Computed properties of FePd2Ni5 (I4/mmm)

The starting structure is a calculated one from the Alexandria database (agm003479656).

How was it computed?
The geometry is from PBEsol (420 eV cutoff) under symmetry constraints. Single-point runs followed with the hybrid HSE06. Values from the machine-learned potential MACE-MPA-0 and r2SCAN follow a separate relaxation.

Computing times, on virtual CPUs of a shared AMD EPYC server
Method | k-points | One run
PBEsol | 9×9×9 | 73 s on 1 CPU
r2SCAN | 9×9×9 | 65 s on 1 CPU
HSE06 | 9×9×9 | 60 s on 16 CPUs
HSE12s | 9×9×9 | 2.3 min on 16 CPUs
MACE-MPA-0 | n/a | under 1 s on 1 CPU
PBEsol+DMFT (w2dynamics) | 10×10×10 | not given
One run is the wall time to compute the 8-atom cell from scratch, at fixed geometry with those k-points, plus any analysis of its bands, orbitals and charges, which differs between methods. DMFT's k-points and times are for primitive cells, which can have fewer atoms, and one run covers its bands and all the iterations of its loop.

HSE06 tends to make a metal's bands too wide and its moments too large, so a GGA is often nearer to measurement. The density of states is a broadened average over interpolated bands, and can be 20% or more from the value at the Fermi level itself. Bulk FePd2Ni5 was computed with parallel spins. At its relaxed geometry under PBEsol, the lower of two antiparallel starts ends within 15 meV per magnetic atom, so the true order is left open.

Where are the atoms?
Tetragonal, I4/mmm (No. 139), with a = 3.644 Å, c = 14.004 Å
Fe 2a (0, 0, 0)
Ni 2b (0, 0, 1/2), 8g (0, 1/2, 0.1157)
Pd 4e (0, 0, 0.2518)

What is known of its stability?
At 0 K, PBEsol finds no imaginary vibration at the zone centre.

What does the calculation predict?
Property | PBEsol | HSE06 | MACE-MPA-0 | r2SCAN
Formation energy (eV/atom) | −0.020 | n/a | −0.020 | −0.043
Spin moment per atom (μB) | 0.80 | 1.02 | n/a | 0.89
Volume per atom (Å³) | 11.62 | n/a | 12.29 | 11.87
Bulk modulus (GPa) | 217 | n/a | 195 | 203
Density of states at E_F (states/eV per atom) | 0.92 | 0.24 | n/a | 0.69
Shear modulus (GPa) | 94 | n/a | 86 | 89
Debye temperature from elasticity (K) | 451 | n/a | 433 | 438
Highest phonon at Γ (cm⁻¹) | 290 | n/a | 245 | 283

It has no band gap in PBEsol, and the states at the Fermi level are mainly Ni d. It has none in HSE06 or HSE12s either. The force field EAM disagrees on the shear modulus, giving 53 GPa. Dynamical mean-field theory (PBEsol+DMFT in w2dynamics; U = 6.6 eV and J = 0.82 eV on Fe d; U = 8.5 eV and J = 0.93 eV on Ni d; U = 5.1 eV and J = 0.7 eV on Pd d) describes the paramagnet at 600 K. Such results depend on U and J. The paramagnet is a metal whose carriers scatter off the localised d electrons of Fe, so no mass enhancement is given. It has unscreened d moments of up to 2.6 μB.